Relaxed structures from a DFT study of Sb on Ga's site in ZnInGaO4 (R3m); ordered model, neutral

They can include metastable forms, forms that only their symmetry keeps from distorting, and reference structures, such as a clean host or a free molecule. Many lattices were held, and may come from another functional.

A supercell with the defect (8 Ga, 9 In, 36 O, 1 Sb and 9 Zn atoms), relaxed in r2SCAN:
63
Lattice="-4.9757 -8.6182 0 -9.9514 0 0 3.3171 -3.8303 -8.603" pbc="T T T"
Zn -3.314 -3.844 -8.599
Zn 3.301 -3.823 -8.583
O -3.316 -7.645 -8.246
O -6.663 -7.697 -8.07
O 0.029 -7.694 -8.073
O -1.649 -4.773 -8.05
O -8.293 -10.549 -8.047
O -4.97 -10.526 -8.038
O -1.672 -10.518 -8.037
O -4.982 -4.781 -8.05
O 1.649 -4.805 -8.029
Ga -8.295 -10.558 -6.072
Ga -11.607 -10.525 -6.061
Ga -4.986 -10.523 -6.063
O -9.94 -9.595 -6.09
O -6.651 -9.598 -6.096
O -3.324 -9.556 -6.105
Ga -9.863 -7.7 -6.074
Ga -6.717 -7.706 -6.069
Sb -3.307 -7.493 -6.107
O -8.287 -6.704 -6.069
O -5.222 -6.626 -6.107
O -1.385 -6.601 -6.107
Ga -8.296 -4.791 -6.067
Ga -5.01 -4.745 -6.067
Ga -1.621 -4.736 -6.072
O -6.653 -3.802 -6.093
O -3.318 -3.839 -6.09
O 0.018 -3.796 -6.071
O -9.951 -7.697 -4.097
O -6.639 -7.702 -4.098
O -8.291 -4.797 -4.124
O -4.979 -4.796 -4.113
O -1.668 -4.8 -4.112
O -6.654 -1.905 -4.115
O -3.316 -1.926 -4.122
O 0.009 -1.894 -4.117
O -3.323 -7.678 -3.998
In -8.296 -6.724 -3.059
In -9.956 -3.836 -3.072
In -3.315 -3.841 -3.053
In -13.274 -9.592 -2.971
In -9.946 -9.586 -3.039
In -6.639 -9.588 -3.027
In -11.587 -6.707 -2.981
In -5 -6.708 -2.991
In -6.636 -3.831 -3.042
O -11.594 -8.636 -1.958
O -8.29 -8.628 -1.967
O -6.653 -5.753 -2.002
O -9.932 -5.745 -1.986
O -3.319 -5.744 -1.975
O -8.311 -2.891 -1.997
O -4.964 -2.875 -2.006
O -1.652 -2.881 -1.995
O -4.995 -8.628 -1.942
Zn -4.893 -2.842 -0.052
Zn -8.283 -8.609 -0.009
Zn -13.264 -5.763 -0.013
Zn -9.955 -5.766 -0.018
Zn -6.641 -5.771 -0.05
Zn -8.372 -2.853 -0.042
Zn -1.656 -2.879 -0.032

A supercell with the defect (24 Ga, 25 In, 100 O, 1 Sb and 25 Zn atoms), relaxed in r2SCAN:
175
Lattice="-8.2929 -4.7879 8.603 0 9.5758 8.603 -8.2929 4.7879 -8.603" pbc="T T T"
Ga -9.948 3.828 -6.076
Ga -6.638 3.828 -6.076
O -8.293 4.78 -6.102
Ga -8.293 6.688 -6.075
O -9.947 3.834 -4.124
O -6.639 3.834 -4.124
O -8.293 6.688 -4.12
In -9.954 1.914 -3.066
In -6.632 1.914 -3.066
In -11.613 4.783 -3.058
In -4.973 4.783 -3.058
In -9.949 7.656 -3.05
In -6.637 7.656 -3.05
In -13.272 1.916 -3.046
In -3.314 1.916 -3.046
In -8.293 4.786 -3.025
In -8.293 10.527 -3.04
O -11.61 2.867 -1.995
O -8.293 2.853 -2.009
O -4.976 2.867 -1.995
O -9.971 5.746 -1.998
O -6.615 5.746 -1.998
O -8.293 8.611 -1.984
Zn -8.293 2.838 -0.054
Zn -9.953 0.009 -0.016
Zn -6.633 0.009 -0.016
Zn -11.624 2.857 -0.026
Zn -4.963 2.857 -0.026
Zn -10.043 5.776 -0.04
Zn -6.544 5.776 -0.04
Zn -8.293 8.62 -0.016
O -8.293 4.8 0.367
O -11.666 4.758 0.529
O -4.921 4.758 0.529
O -13.279 1.902 0.553
O -9.953 1.924 0.565
O -6.634 1.924 0.565
O -3.307 1.902 0.553
O -9.953 7.682 0.55
O -6.633 7.682 0.55
O -8.293 10.54 0.553
Ga -11.609 -0.951 2.526
Ga -4.977 -0.951 2.526
Ga -8.293 -0.945 2.529
O -13.273 -0.009 2.513
O -9.955 0.008 2.521
O -6.631 0.008 2.521
O -3.314 -0.009 2.513
Ga -13.285 1.899 2.525
Ga -9.971 1.917 2.536
Ga -6.616 1.917 2.536
Ga -3.302 1.899 2.525
O -14.936 2.863 2.513
O -11.635 2.863 2.514
O -8.293 2.892 2.492
O -4.952 2.863 2.514
O -1.65 2.863 2.513
Ga -14.96 4.773 2.529
Ga -11.738 4.765 2.53
Ga -4.848 4.764 2.53
Ga -1.626 4.773 2.529
Sb -8.293 4.957 2.498
O -13.342 5.749 2.523
O -3.244 5.749 2.523
O -10.229 5.84 2.481
O -6.357 5.84 2.481
Ga -13.273 7.662 2.533
Ga -9.987 7.718 2.533
Ga -6.599 7.718 2.533
Ga -3.313 7.662 2.533
O -8.293 8.629 2.513
O -11.635 8.656 2.52
O -4.952 8.656 2.52
Ga -8.293 10.54 2.523
Ga -11.619 10.557 2.527
Ga -4.967 10.557 2.527
O -9.953 11.494 2.515
O -6.634 11.493 2.515
O -11.607 -0.958 4.478
O -8.293 -0.956 4.479
O -4.979 -0.958 4.478
O -13.271 1.91 4.477
O -9.935 1.936 4.483
O -6.652 1.936 4.483
O -3.316 1.91 4.477
O -14.941 4.775 4.487
O -11.629 4.774 4.506
O -4.957 4.774 4.506
O -1.645 4.775 4.487
O -13.269 7.657 4.483
O -9.947 7.657 4.496
O -6.639 7.657 4.496
O -3.318 7.657 4.483
O -11.617 10.541 4.481
O -8.293 10.529 4.475
O -4.969 10.541 4.481
O -8.293 4.78 4.62
In -9.952 0.002 5.543
In -6.635 0.002 5.542
In -8.293 -2.873 5.557
In -11.619 2.87 5.562
In -8.293 2.861 5.641
In -4.968 2.87 5.562
In -13.281 5.739 5.56
In -3.305 5.739 5.56
In -9.979 5.754 5.631
In -6.607 5.754 5.631
In -14.929 8.617 5.555
In -11.613 8.624 5.552
In -8.293 8.621 5.562
In -4.974 8.624 5.552
In -1.658 8.617 5.555
O -9.95 -1.914 6.612
O -6.637 -1.914 6.612
O -8.293 0.94 6.626
O -11.601 0.956 6.607
O -4.985 0.956 6.607
O -13.28 3.826 6.626
O -3.306 3.826 6.626
O -14.931 6.704 6.617
O -11.632 6.717 6.634
O -8.293 6.722 6.649
O -4.955 6.717 6.634
O -1.655 6.704 6.617
O -13.273 9.575 6.615
O -9.956 9.583 6.619
O -6.63 9.583 6.619
O -3.313 9.575 6.615
O -9.977 3.821 6.657
O -6.609 3.821 6.657
Zn -9.946 -1.925 8.584
Zn -6.64 -1.925 8.584
Zn -11.578 0.955 8.577
Zn -8.293 0.952 8.599
Zn -5.009 0.955 8.577
Zn -13.263 3.843 8.592
Zn -9.96 3.829 8.625
Zn -6.626 3.829 8.625
Zn -3.324 3.843 8.592
Zn -14.928 6.703 8.589
Zn -11.611 6.715 8.606
Zn -8.293 6.718 8.617
Zn -4.975 6.715 8.606
Zn -1.658 6.703 8.589
Zn -13.273 9.568 8.586
Zn -3.313 9.568 8.586
O -8.293 -2.883 9.155
O -9.936 -0.017 9.155
O -6.65 -0.017 9.155
O -11.62 2.862 9.17
O -8.293 2.867 9.163
O -4.966 2.862 9.17
O -13.268 5.758 9.158
O -9.954 5.752 9.163
O -6.633 5.752 9.163
O -3.318 5.758 9.158
O -14.927 8.614 9.156
O -11.607 8.63 9.159
O -8.293 8.638 9.166
O -4.979 8.63 9.159
O -1.659 8.614 9.156
O -8.293 0.963 11.116
Ga -8.293 2.877 11.136
O -9.949 3.837 11.111
O -6.637 3.837 11.11
Ga -9.949 5.752 11.134
Ga -6.637 5.752 11.134
O -11.603 6.715 11.112
O -8.293 6.714 11.11
O -4.983 6.715 11.112
O -8.293 2.871 13.085
O -9.949 5.746 13.083
O -6.637 5.746 13.083
O -8.293 4.787 15.22
Zn -8.293 4.781 17.193

A supercell with the defect (8 Ga, 9 In, 36 O, 1 Sb and 9 Zn atoms), relaxed in HSE06:
63
Lattice="-4.9688 -8.6062 0 -9.9376 0 0 3.3125 -3.825 -8.6122" pbc="T T T"
Zn -1.673 -12.415 -8.597
O -3.314 -7.625 -8.232
O -8.282 -10.533 -8.05
O -6.658 -7.686 -8.084
O 0.032 -7.683 -8.087
O -4.978 -4.77 -8.052
O -1.646 -4.766 -8.052
O -4.957 -10.501 -8.034
O -1.674 -10.493 -8.034
O 1.649 -4.793 -8.029
Ga -11.597 -10.489 -6.066
Ga -8.284 -10.544 -6.076
Ga -4.971 -10.488 -6.067
O -9.923 -9.575 -6.092
O -6.645 -9.578 -6.096
O -3.318 -9.473 -6.106
Ga -9.839 -7.689 -6.079
Ga -6.72 -7.694 -6.075
Sb -3.307 -7.417 -6.108
O -8.277 -6.691 -6.074
O -5.254 -6.612 -6.108
O -1.351 -6.592 -6.106
Ga -8.284 -4.776 -6.072
Ga -5.008 -4.737 -6.072
Ga -1.615 -4.732 -6.076
O -6.645 -3.78 -6.092
O -3.313 -3.829 -6.09
O 0.019 -3.776 -6.075
O -9.929 -7.688 -4.092
O -6.637 -7.69 -4.093
O -8.28 -4.788 -4.129
O -4.973 -4.784 -4.117
O -1.662 -4.788 -4.115
O -6.648 -1.893 -4.123
O -3.312 -1.92 -4.123
O 0.014 -1.884 -4.125
O -3.318 -7.663 -4.005
In -8.283 -6.712 -3.062
In -9.94 -3.825 -3.084
In -6.628 -3.82 -3.059
In -3.311 -3.833 -3.066
In -13.255 -9.569 -2.985
In -9.931 -9.569 -3.044
In -6.63 -9.57 -3.036
In -11.569 -6.696 -2.998
In -4.995 -6.695 -3.007
O -11.579 -8.619 -1.972
O -8.278 -8.614 -1.973
O -4.987 -8.61 -1.956
O -9.919 -5.734 -2.003
O -6.641 -5.737 -2.016
O -3.314 -5.734 -1.994
O -8.298 -2.879 -2.015
O -4.96 -2.868 -2.022
O -1.647 -2.871 -2.016
Zn -6.631 -5.745 -0.054
Zn -4.888 -2.839 -0.057
Zn -8.271 -8.591 -0.007
Zn -9.942 -5.755 -0.026
Zn -3.306 -5.753 -0.023
Zn -1.655 -2.871 -0.043
Zn -8.363 -2.847 -0.049
Zn -6.622 -0.014 -0.001

A supercell with the defect (8 Ga, 9 In, 36 O, 1 Sb and 9 Zn atoms), relaxed in PBEsol:
63
Lattice="-4.9748 -8.6167 0 -9.9497 0 0 3.3166 -3.8296 -8.5971" pbc="T T T"
Zn -1.667 -12.439 -8.586
O -3.314 -7.646 -8.246
O -6.647 -7.663 -8.052
O 0.014 -7.66 -8.053
O -1.658 -4.762 -8.051
O -8.293 -10.524 -8.046
O -4.99 -10.525 -8.049
O -1.656 -10.518 -8.044
O -4.972 -4.775 -8.046
O 1.647 -4.785 -8.027
Ga -11.582 -10.552 -6.06
Ga -5.016 -10.551 -6.063
Ga -8.296 -10.528 -6.071
O -3.33 -9.698 -6.1
O -9.943 -9.573 -6.088
O -6.648 -9.576 -6.097
Ga -9.887 -7.667 -6.067
Ga -6.684 -7.675 -6.063
Sb -3.29 -7.626 -6.11
O -8.283 -6.695 -6.068
O -5.114 -6.635 -6.103
O -1.474 -6.593 -6.099
Ga -8.295 -4.781 -6.065
Ga -4.99 -4.739 -6.061
Ga -1.639 -4.721 -6.067
O -6.636 -3.821 -6.091
O -3.318 -3.816 -6.089
O 0.005 -3.812 -6.068
O -9.962 -7.665 -4.103
O -6.625 -7.671 -4.105
O -8.291 -4.78 -4.121
O -4.973 -4.789 -4.108
O -1.674 -4.786 -4.105
O -6.641 -1.901 -4.108
O -3.316 -1.907 -4.122
O -0.009 -1.89 -4.106
O -3.323 -7.657 -4.003
In -8.295 -6.704 -3.064
In -9.959 -3.821 -3.065
In -13.272 -9.585 -2.978
In -9.947 -9.567 -3.045
In -6.639 -9.57 -3.027
In -11.59 -6.685 -2.97
In -4.994 -6.691 -2.98
In -6.632 -3.821 -3.038
In -3.315 -3.821 -3.047
O -11.596 -8.619 -1.965
O -8.291 -8.608 -1.981
O -9.93 -5.726 -1.983
O -6.653 -5.742 -1.999
O -3.319 -5.723 -1.967
O -8.306 -2.88 -1.998
O -4.963 -2.859 -2.006
O -1.657 -2.866 -1.983
O -4.99 -8.618 -1.949
Zn -4.906 -2.824 -0.059
Zn -11.606 -8.606 -0.006
Zn -8.29 -8.604 -0.022
Zn -6.642 -5.795 -0.05
Zn -9.954 -5.738 -0.017
Zn -3.314 -5.736 -0.007
Zn -1.657 -2.862 -0.024
Zn -8.353 -2.838 -0.049
